Relaxed structures: Ag3Sb

Biaxial strain was applied to Ag3Sb in the (0001) plane. Positive strain is tensile. The atoms and the rest of the lattice relaxed, so that the only stress is the imposed one.

Ag3Sb (P-6m2), -2% biaxial strain in the (0001) plane, relaxed in PBEsol (Quantum ESPRESSO):
{"group": "P-6m2", "cell": {"a": 3.005, "c": 9.613}, "sites": [["Ag", "1b", 0, 0, 0.5], ["Ag", "2h", "1/3", "2/3", 0.266], ["Sb", "1a", 0, 0, 0]]}

Ag3Sb (P-6m2), -1% biaxial strain in the (0001) plane, relaxed in PBEsol (Quantum ESPRESSO):
{"group": "P-6m2", "cell": {"a": 3.036, "c": 9.524}, "sites": [["Ag", "1b", 0, 0, 0.5], ["Ag", "2h", "1/3", "2/3", 0.2657], ["Sb", "1a", 0, 0, 0]]}

Ag3Sb (P-6m2), +1% biaxial strain in the (0001) plane, relaxed in PBEsol (Quantum ESPRESSO):
{"group": "P-6m2", "cell": {"a": 3.097, "c": 9.337}, "sites": [["Ag", "1b", 0, 0, 0.5], ["Ag", "2h", "1/3", "2/3", 0.2652], ["Sb", "1a", 0, 0, 0]]}

Ag3Sb (P-6m2), +2% biaxial strain in the (0001) plane, relaxed in PBEsol (Quantum ESPRESSO):
{"group": "P-6m2", "cell": {"a": 3.128, "c": 9.242}, "sites": [["Ag", "1b", 0, 0, 0.5], ["Ag", "2h", "1/3", "2/3", 0.2649], ["Sb", "1a", 0, 0, 0]]}

Ag3Sb (P-6m2), +2% biaxial strain in the (0001) plane, other dimensions held, relaxed in PBEsol (Quantum ESPRESSO):
{"group": "P-6m2", "cell": {"a": 3.128, "c": 9.438}, "sites": [["Ag", "1b", 0, 0, 0.5], ["Ag", "2h", "1/3", "2/3", 0.2661], ["Sb", "1a", 0, 0, 0]]}
